Relaxed structures: CdCoO2

A uniaxial stress strained CdCoO2 along [110]. Positive strain is tensile. Indices refer to the conventional cell of the ordered crystal (P-4m2). The atoms and the rest of the lattice relaxed, so that the only stress is the imposed one.

CdCoO2 (P-4m2), spin-polarized, relaxed in PBEsol (VASP):
{"group": "P-4m2", "cell": {"a": 3.346, "c": 4.803}, "sites": [["Cd", "1a", 0, 0, 0], ["Co", "1c", 0.5, 0.5, 0.5], ["O", "2g", 0, 0.5, 0.6991]]}

CdCoO2 (P-4m2), -1% uniaxial strain along [110], spin-polarized, relaxed in PBEsol (VASP):
{"group": "C222", "cell": {"a": 4.684, "b": 4.738, "c": 4.842}, "sites": [["Cd", "2a", 0, 0, 0], ["Co", "2c", 0, 0.5, 0.5], ["O", "4k", 0.25, 0.25, 0.6996]]}

CdCoO2 (P-4m2), -0.5% uniaxial strain along [110], spin-polarized, relaxed in PBEsol (VASP):
{"group": "C222", "cell": {"a": 4.708, "b": 4.734, "c": 4.824}, "sites": [["Cd", "2a", 0, 0, 0], ["Co", "2c", 0, 0.5, 0.5], ["O", "4k", 0.25, 0.25, 0.6994]]}

CdCoO2 (P-4m2), +0.5% uniaxial strain along [110], spin-polarized, relaxed in PBEsol (VASP):
{"group": "C222", "cell": {"a": 4.722, "b": 4.755, "c": 4.791}, "sites": [["Cd", "2a", 0, 0, 0], ["Co", "2c", 0, 0.5, 0.5], ["O", "4k", 0.25, 0.25, 0.3011]]}

CdCoO2 (P-4m2), +1% uniaxial strain along [110], spin-polarized, relaxed in PBEsol (VASP):
{"group": "C222", "cell": {"a": 4.717, "b": 4.779, "c": 4.773}, "sites": [["Cd", "2a", 0, 0, 0], ["Co", "2c", 0, 0.5, 0.5], ["O", "4k", 0.25, 0.25, 0.3014]]}

CdCoO2 (P-4m2), +1% uniaxial strain along [110], other dimensions held, spin-polarized, relaxed in PBEsol (VASP):
{"group": "C222", "cell": {"a": 4.732, "b": 4.779, "c": 4.803}, "sites": [["Cd", "2a", 0, 0, 0], ["Co", "2c", 0, 0.5, 0.5], ["O", "4k", 0.25, 0.25, 0.3011]]}
